Relaxed structures: NbMoN2

In NbMoN2, every Nb atom was replaced by Al or Ti. Each began in the structure of NbMoN2, and the atoms and the lattice relaxed within its symmetry.

NbMoN2 (P-3m1), unstable to distortion according to a learned potential, relaxed in optB86b-vdW (VASP):
{"group": "P-3m1", "cell": {"a": 2.893, "c": 5.769}, "sites": [["Mo", "1b", 0, 0, 0.5], ["N", "2d", "1/3", "2/3", 0.7421], ["Nb", "1a", 0, 0, 0]]}

AlMoN2 (P-3m1), unstable to distortion according to a learned potential, relaxed in optB86b-vdW (VASP):
{"group": "P-3m1", "cell": {"a": 2.837, "c": 5.293}, "sites": [["Al", "1a", 0, 0, 0], ["Mo", "1b", 0, 0, 0.5], ["N", "2d", "1/3", "2/3", 0.7793]]}

TiMoN2 (P-3m1), relaxed in r2SCAN (VASP):
{"group": "P-3m1", "cell": {"a": 2.863, "c": 5.542}, "sites": [["Mo", "1b", 0, 0, 0.5], ["N", "2d", "1/3", "2/3", 0.7611], ["Ti", "1a", 0, 0, 0]]}

TiMoN2 (P-3m1), relaxed in optB86b-vdW (VASP):
{"group": "P-3m1", "cell": {"a": 2.85, "c": 5.558}, "sites": [["Mo", "1b", 0, 0, 0.5], ["N", "2d", "1/3", "2/3", 0.7582], ["Ti", "1a", 0, 0, 0]]}
